Sr2NiAuN (P4/mmm)

Sr2NiAuN was derived from Sr2RhAuN (P4/mmm) by replacing Rh by Ni.

Method
Structure relaxed by r2SCAN in our DFT code. Relaxed separately: PBEsol (our DFT code).

Computing times, on virtual CPUs of a shared Intel Xeon server
Method | k-points | One run
r2SCAN (our DFT code) | 7×7×10 | 66 s on 1 CPU
PBEsol (our DFT code) | 7×7×10 | 44 s on 1 CPU
r2SCAN+SOC (our DFT code) | 7×7×10 | 2.5 min on 1 CPU
SCAN+rVV10 (VASP) | 7×7×10 | not given
HSE06 (our DFT code) | 6×6×8 | 2.3 min on 4 CPUs
PBEsol+DMFT (w2dynamics) | 12×8×8 | not given
One run is the wall time to compute the 5-atom cell from scratch, at fixed geometry with those k-points, plus any analysis of its bands, orbitals and charges, which differs between methods. DMFT's k-points and times are for primitive cells, which can have fewer atoms, and one run covers its bands and all the iterations of its loop.

The properties listed below are for a state with no moment on Ni. The plasma energy is the unscreened one, from the bands' slopes on the Fermi surface, which was sampled on a fine grid of its own, and not on the k-mesh. It is not the plasmon's energy, which is shifted by transitions between bands. Among metals that have been measured, Drude fits to optical data mostly come within 10% of such values for simple and noble metals. They are up to about 40% lower for transition metals and their compounds, and lower still for strongly correlated ones. The mean over directions is a root mean square, and can be far from the value in any one direction: here the values in the basal plane and along c differ by a factor of up to 1.6. Spin-orbit coupling can matter with Au: in tests on metals with 5d elements, it lowered the plasma energy by 5% typically and 17% at most. The resistivity is only the part that phonons cause in a perfect, ordered crystal, by the Boltzmann equation with harmonic phonons and no thermal expansion. In tests, half of 74 compounds measured 1.1 to 2 times r2SCAN's value, or 1.2 to 2.1 times PBEsol's, in part from their defects. A quarter measured more, carbides often several times as much, and a few about a third less than was computed. Spin-orbit coupling is left out, and can matter with Au: in tests with Ta, W, Re, Ir and Pt, leaving it out put the resistivity 4 to 36% low. The mean over directions is the inverse of the mean conductivity, and is near a polycrystal's value.

Structure
Tetragonal, P4/mmm (No. 123), with a = 5.381 Å, c = 3.582 Å
N 1b (0, 0, 1/2)
Sr 2e (0, 1/2, 1/2)
Ni 1a (0, 0, 0)
Au 1c (1/2, 1/2, 0)

Stability
At 0 K, r2SCAN finds no imaginary vibration in a supercell of 80 atoms.

Properties
Formation energy (eV/atom): r2SCAN gives −0.681, PBEsol gives −0.640
Volume per atom (Å³): r2SCAN gives 20.74, PBEsol gives 20.15
Resistivity from phonons at 300 K (mean over directions), in μΩ cm: r2SCAN gives 15.8, PBEsol gives 13.8
Drude plasma energy (mean over directions), in eV: r2SCAN gives 3.50, PBEsol gives 3.75

It has no band gap in r2SCAN. It has none in HSE06 either. Dynamical mean-field theory (PBEsol+DMFT in w2dynamics; U = 8.9 eV and J = 0.93 eV on Ni d; a static U of 6 eV on N p) describes the paramagnet at 600 K. Such results depend on U and J, and some true Mott insulators stay metals. The paramagnet is a Fermi liquid. It has a mass enhancement of 1.0 and no large unscreened d moment.